Zn2SbBr (I-42d)

Zn2SbBr was built from Zn2PBr (I-42d) by replacing P by Sb.

Method
The geometry is from r2SCAN (our DFT code, 500 eV cutoff) under symmetry constraints. Single-point runs followed with the hybrid HSE06 (VASP) and PBEsol+U (VASP; U = 7.5 eV on Zn d). Values from PBEsol (our DFT code) follow a separate relaxation.

Computing times, on virtual CPUs of a shared AMD EPYC server
Method | k-points | One run
r2SCAN (our DFT code) | 6×6×6 | 84 s on 1 CPU
PBEsol (our DFT code) | 6×6×6 | 41 s on 1 CPU
PBEsol+U (VASP) | 6×6×6 | not given
r2SCAN+rVV10 (our DFT code) | 6×6×6 | 36 s on 1 CPU
HSE06 (VASP) | 3×3×3 | not given
RS-DDH (our DFT code) | 3×3×3 | 58 s on 1 CPU
One run is the wall time to compute the 8-atom cell from scratch, at fixed geometry with those k-points, plus any analysis of its bands, orbitals and charges, which differs between methods. One run of RS-DDH (our DFT code) leaves out the run for its permittivity.

A machine-learned potential finds that this structure, once disturbed, distorts and gains at least 9 meV per atom. Spin-orbit coupling is left out of the properties listed below, though the crystal holds Sb. The formation energy's elemental references include the Br2 molecule.

Structure
Tetragonal, I-42d (No. 122), with a = 6.007 Å, c = 12.603 Å
Sb 4a (0, 0, 0)
Zn 8d (1/4, 0.279, 0.3750)
Br 4b (0, 0, 1/2)

Zn has 2 Br at 2.75 and 2 Sb at 2.55 Å.

Properties
Property | Method and value
Band gap (eV) | r2SCAN gives 1.45, HSE06 gives 1.80, PBEsol gives 0.88, PBEsol+U gives 1.00
Formation energy (eV/atom) | r2SCAN gives −0.414, PBEsol gives −0.277
Volume per atom (Å³) | r2SCAN gives 28.42, PBEsol gives 27.65
Bulk modulus (GPa) | PBEsol gives 35
Harmonic-mean electron mass (m_e) | r2SCAN gives 0.132, PBEsol gives 0.092, PBEsol+U gives 0.105
Long-wavelength refractive index | r2SCAN gives 2.69
Shear modulus (GPa) | PBEsol gives 12
Highest TO phonon at Γ (cm⁻¹) | r2SCAN gives 244, PBEsol gives 241

In r2SCAN the gap is nearly direct; the conduction edge is mainly Zn s and Sb s.

Stability
At 0 K, r2SCAN finds a vibration that is very soft or unstable, though PBEsol finds no imaginary vibration at the zone centre.